Relaxed structures: BiSb3Se3Te3

In BiSb3Se3Te3, one Se atom in 9 (next to 3 Bi and 3 Sb) was replaced by P or As. All runs used one cell of 30 atoms, in which the atoms and the lattice relaxed.

P substituting for Se (next to 3 Bi and 3 Sb) in BiSb3Se3Te3 (Cm), 1 in 9, spin-polarized, relaxed in PBE+D3(BJ) (VASP):
30
Lattice="0.0105 -7.2024 -0.0082 6.2322 -3.6103 0.0082 2.1114 1.219 19.2484" pbc="T T T"
Sb 2.098 -5.997 1.659
Sb 6.242 -6.005 1.676
Sb 4.163 -2.404 1.676
Te 6.242 -8.412 3.439
Te 4.172 -4.8 3.446
Te 2.079 -1.201 3.439
Te 4.176 -7.217 6.151
Te 2.081 -3.588 6.151
Te 6.26 -3.594 6.165
Bi 2.14 -5.973 8.031
Bi 6.208 -5.981 8.031
Bi 4.167 -2.446 8.031
Se 6.254 -8.41 9.853
P 4.17 -4.801 9.928
Se 2.086 -1.192 9.853
Sb 4.18 -7.044 11.558
Sb 2.232 -3.671 11.558
Sb 6.115 -3.678 11.551
Se 2.144 -5.97 13.091
Se 6.223 -5.987 13.096
Se 4.17 -2.43 13.096
Te 6.28 -8.39 15.566
Te 4.193 -4.788 15.568
Te 2.117 -1.179 15.566
Sb 4.198 -7.18 17.321
Sb 2.124 -3.587 17.321
Sb 6.261 -3.594 17.335
Se 2.127 -5.981 19.139
Se 6.272 -5.984 19.147
Se 4.196 -2.389 19.147

As substituting for Se (next to 3 Bi and 3 Sb) in BiSb3Se3Te3 (Cm), 1 in 9, relaxed in PBE+D3(BJ) (VASP):
30
Lattice="-0.0093 -7.1944 -0.0048 6.2352 -3.5892 0.0048 2.1037 1.2146 19.3206" pbc="T T T"
Sb 2.076 -5.99 1.661
Sb 6.229 -5.987 1.676
Sb 4.156 -2.395 1.676
Te 6.222 -8.392 3.439
Te 4.151 -4.793 3.445
Te 2.069 -1.2 3.439
Te 4.168 -7.172 6.146
Te 2.098 -3.588 6.146
Te 6.255 -3.578 6.161
Bi 2.107 -5.972 8.031
Bi 6.218 -5.972 8.028
Bi 4.163 -2.412 8.028
Se 6.238 -8.386 9.904
As 4.168 -4.783 9.921
Se 2.083 -1.188 9.904
Sb 4.156 -7.09 11.639
Sb 2.164 -3.64 11.639
Sb 6.147 -3.64 11.633
Se 2.117 -5.967 13.166
Se 6.201 -5.97 13.173
Se 4.156 -2.428 13.173
Te 6.263 -8.368 15.638
Te 4.187 -4.772 15.636
Te 2.111 -1.176 15.638
Sb 4.176 -7.169 17.394
Sb 2.105 -3.582 17.394
Sb 6.254 -3.578 17.404
Se 2.103 -5.975 19.214
Se 6.254 -5.973 19.221
Se 4.18 -2.381 19.221
